Relaxed structures: Fe2Co3

The amount of Ir in Fe2Co3 was varied, by putting it in place of one Co atom (site 4 of 4) in cells of 40 and 10 atoms. In each cell the atoms and the lattice relaxed.

Fe2Co3 (P-6m2), spin-polarized, relaxed in PBEsol (our DFT code) (doubtful):
{"group": "P-6m2", "cell": {"a": 2.447, "c": 19.615}, "sites": [["Co", "1a", 0, 0, 0], ["Co", "1d", "1/3", "2/3", 0.5], ["Co", "2g", 0, 0, 0.3989], ["Co", "2h", "1/3", "2/3", 0.2973], ["Fe", "2g", 0, 0, 0.1968], ["Fe", "2h", "1/3", "2/3", 0.1011]]}

Fe2Co3 (P-6m2), spin-polarized, relaxed in r2SCAN (VASP) (doubtful):
{"group": "P-6m2", "cell": {"a": 2.478, "c": 20.994}, "sites": [["Co", "1a", 0, 0, 0], ["Co", "1d", "1/3", "2/3", 0.5], ["Co", "2g", 0, 0, 0.4038], ["Co", "2h", "1/3", "2/3", 0.3091], ["Fe", "2g", 0, 0, 0.2072], ["Fe", "2h", "1/3", "2/3", 0.1028]]}

Fe2Co3 (P-6m2), spin-polarized, relaxed in rMS-RPBEl (VASP) (doubtful):
{"group": "P-6m2", "cell": {"a": 2.476, "c": 21.025}, "sites": [["Co", "1a", 0, 0, 0], ["Co", "1d", "1/3", "2/3", 0.5], ["Co", "2g", 0, 0, 0.404], ["Co", "2h", "1/3", "2/3", 0.3093], ["Fe", "2g", 0, 0, 0.2074], ["Fe", "2h", "1/3", "2/3", 0.1029]]}

Fe2Co3 (P-6m2), spin-polarized, relaxed in HSE06 (our DFT code) (doubtful):
{"group": "P-6m2", "cell": {"a": 2.639, "c": 20.385}, "sites": [["Co", "1a", 0, 0, 0], ["Co", "1d", "1/3", "2/3", 0.5], ["Co", "2g", 0, 0, 0.3999], ["Co", "2h", "1/3", "2/3", 0.2972], ["Fe", "2g", 0, 0, 0.201], ["Fe", "2h", "1/3", "2/3", 0.0968]]}

Ir substituting for Co (site 4 of 4) in Fe2Co3 (P-6m2), 16.7% Ir, spin-polarized, relaxed in PBEsol (our DFT code):
10
Lattice="2.5306 0 0 -1.2653 2.1916 0 0 0 20.3978" pbc="T T T"
Co 0 0 0
Fe 0 1.461 1.99
Fe 0 0 4.093
Co 0 1.461 6.133
Co 0 0 8.06
Ir 0 1.461 10.199
Co 0 0 12.338
Co 0 1.461 14.265
Fe 0 0 16.305
Fe 0 1.461 18.408

Ir substituting for Co (site 4 of 4) in Fe2Co3 (P-6m2), 16.7% Ir, spin-polarized, relaxed in r2SCAN (VASP):
10
Lattice="2.5807 0 0 -1.2904 2.235 0 0 0 20.4872" pbc="T T T"
Co 0 0 0
Fe 0 1.49 1.975
Fe 0 0 4.084
Co 0 1.49 6.169
Co 0 0 8.083
Ir 0 1.49 10.244
Co 0 0 12.404
Co 0 1.49 14.319
Fe 0 0 16.403
Fe 0 1.49 18.513

Ir substituting for Co (site 4 of 4) in Fe2Co3 (P-6m2), 16.7% Ir, spin-polarized, relaxed in OFR2 (VASP):
10
Lattice="2.5383 0 0 -1.2691 2.1982 0 0 0 20.4825" pbc="T T T"
Co 0 0 0
Fe 0 1.465 1.989
Fe 0 0 4.108
Co 0 1.465 6.172
Co 0 0 8.084
Ir 0 1.465 10.241
Co 0 0 12.398
Co 0 1.465 14.311
Fe 0 0 16.375
Fe 0 1.465 18.494

Ir substituting for Co (site 4 of 4) in Fe2Co3 (P-6m2), 16.7% Ir, spin-polarized, relaxed in rMS-RPBEl (VASP):
10
Lattice="2.5493 0 0 -1.2746 2.2077 0 0 0 20.753" pbc="T T T"
Co 0 0 0
Fe 0 1.472 2.008
Fe 0 0 4.166
Co 0 1.472 6.277
Co 0 0 8.215
Ir 0 1.472 10.377
Co 0 0 12.538
Co 0 1.472 14.476
Fe 0 0 16.587
Fe 0 1.472 18.746

Ir substituting for Co (site 4 of 4) in Fe2Co3 (P-6m2), 16.7% Ir, spin-polarized, relaxed in HSE06 (our DFT code) (doubtful):
10
Lattice="2.6889 0 0 -1.3445 2.3287 0 0 0 20.1367" pbc="T T T"
Co 0 0 0
Fe 0 1.552 1.942
Fe 0 0 4.048
Co 0 1.552 5.982
Co 0 0 7.922
Ir 0 1.552 10.068
Co 0 0 12.215
Co 0 1.552 14.155
Fe 0 0 16.088
Fe 0 1.552 18.195
